Orthorhombic Sn2Ge4SiC from first principles

This crystal was derived from SnGe2C (Pmm2; itself made from Ge by substitution) by replacing 50% of the C by Si in an ordered pattern.

How was it computed?
r2SCAN: meta-GGA DFT (our DFT code), gave the structure
PBEsol: plane-wave DFT (our DFT code), relaxed for itself
SevenNet-l3i5: machine-learned potential, relaxed for itself

Computing times, on virtual CPUs of a shared AMD EPYC server
Method | k-points | One run
r2SCAN (our DFT code) | 7×7×7 | 96 s on 1 CPU
PBEsol (our DFT code) | 7×7×7 | 64 s on 1 CPU
rSCAN (GPAW) | 7×7×7 | not given
HSE06 (our DFT code) | 6×6×6 | 70 s on 6 CPUs
SevenNet-l3i5 | n/a | under 1 s on 1 CPU
One run is the wall time to compute the 8-atom cell from scratch, at fixed geometry with those k-points, plus any analysis of its bands, orbitals and charges, which differs between methods.

The formation energy's elemental references include diamond-cubic C. The hardness isn't simulated, but is estimated as 0.151 times the shear modulus, by Teter's empirical rule. In tests on known covalent crystals, that was typically within 20% of the measured hardness, and at times 50% off. It leaves out the hardening of real samples by alloying, dopants and other defects.

What does the calculation predict?
Formation energy (eV/atom): r2SCAN gives 0.322, PBEsol gives 0.314, SevenNet-l3i5 gives 0.345
Volume per atom (Å³): r2SCAN gives 21.91, PBEsol gives 21.76, SevenNet-l3i5 gives 22.76
Bulk modulus (GPa): PBEsol gives 76, SevenNet-l3i5 gives 67
Vickers hardness estimate (GPa): PBEsol gives 7.0, SevenNet-l3i5 gives 3.4

It has no band gap in r2SCAN, and the states at the Fermi level are mainly Ge p and Sn p.

What is known of its stability?
At 0 K, r2SCAN finds no imaginary vibration at the zone centre. In r2SCAN it is unstable against its elements.

Where are the atoms?
data_Sn2Ge4SiC
_symmetry_space_group_name_H-M 'Fmm2'
_symmetry_Int_Tables_number 42
_cell_length_a 7.869
_cell_length_b 7.961
_cell_length_c 11.19
_cell_angle_alpha 90
_cell_angle_beta 90
_cell_angle_gamma 90
loop_
_atom_site_label
_atom_site_fract_x
_atom_site_fract_y
_atom_site_fract_z
Si1 0 0 0.7413
C1 0 0 0.2399
Ge1 0.25 0.25 0.0106
Ge2 0.2168 0 0.1363
Sn1 0 0.2209 0.3624